Trigonal Ta2Ti2CN from first principles

This crystal was modelled from Ta2Nb2CN (P3m1; itself made from Ta2N by substitution) by replacing Nb by Ti.

The DFT code relaxed the cell in r2SCAN, with the DFT code's soft PAW datasets, plane waves to 500 eV, Gaussian smearing of 0.1 eV. A copy was also relaxed with the hybrid HSE06.

Computing times, on virtual CPUs of a shared AMD EPYC server
Method | k-points | One run
r2SCAN | 13×13×4 | 41 s on 1 CPU
r2SCAN+SOC | 13×13×4 | 1.9 min on 1 CPU
HSE06 | 11×11×3 | 96 s on 2 CPUs
PBEsol+DMFT (w2dynamics) | 18×18×6 | not given
One run is the wall time to compute the 6-atom cell from scratch, at fixed geometry with those k-points, plus any analysis of its bands, orbitals and charges, which differs between methods. DMFT's k-points and times are for primitive cells, which can have fewer atoms, and one run covers its bands and all the iterations of its loop.

The formation energy's elemental references include diamond-cubic C. The plasma energy is the unscreened one, from the bands' slopes on the Fermi surface, which was sampled on a fine grid of its own, and not on the k-mesh. It is not the plasmon's energy, which is shifted by transitions between bands. Among metals that have been measured, Drude fits to optical data mostly come within 10% of such values for simple and noble metals. They are up to about 40% lower for transition metals and their compounds, and lower still for strongly correlated ones. The mean over directions is a root mean square. Spin-orbit coupling can matter with Ta: in tests on metals with 5d elements, it lowered the plasma energy by 5% typically and 17% at most. The product ρλ of resistivity and mean free path follows from the Fermi surface alone, which was sampled on a fine grid of its own, and not on the k-mesh. It assumes one mean free path λ for all electrons, and gives neither ρ nor λ by itself. The smaller it is, the less resistivity a thin film's or wire's surfaces add. As a guide to real films it is rough: among metals that have been measured, fits to resistivity against thickness match it for some, and are larger for most, at times tenfold. The mean over directions is a harmonic one. Spin-orbit coupling can matter with Ta: in tests on W and Pt, it raised ρλ by 10 to 25%. HSE06 tends to make a metal's bands too wide and its moments too large, so a GGA is often nearer to measurement.

The crystal is trigonal (P3m1). Its primitive cell in POSCAR format:
Ta2Ti2CN
1.0
3.0593 0 0
-1.5296 2.6494 0
0 0 9.74
C N Ti Ta
1 1 2 2
Direct
0 0 0.4961
0 0 0.0051
0.6667 0.3333 0.3736
0.3333 0.6667 0.124
0.6667 0.3333 0.8757
0.3333 0.6667 0.6254

At 0 K, PBEsol in a DFT program finds it unstable against strain.

Property | Method and value
Formation energy (eV/atom) | r2SCAN gives −1.000, HSE06 gives −1.002
Volume per atom (Å³) | r2SCAN gives 13.16, HSE06 gives 13.04
Drude plasma energy (mean over directions), in eV | r2SCAN gives 3.09
Resistivity times mean free path, ρλ (mean over directions), in 10⁻¹⁶ Ω m² | r2SCAN gives 13.9

It has no band gap in r2SCAN, and the states at the Fermi level are mainly Ti d and Ta d. It has none in HSE06 either. Dynamical mean-field theory (PBEsol+DMFT in w2dynamics; U = 4.6 eV and J = 0.57 eV on Ti d; a static U of 6 eV on N p) describes the paramagnet at 600 K. Such results depend on U and J, and some true Mott insulators stay metals. The paramagnet is a Fermi liquid. It has a mass enhancement of 1.1 and no large unscreened d moment.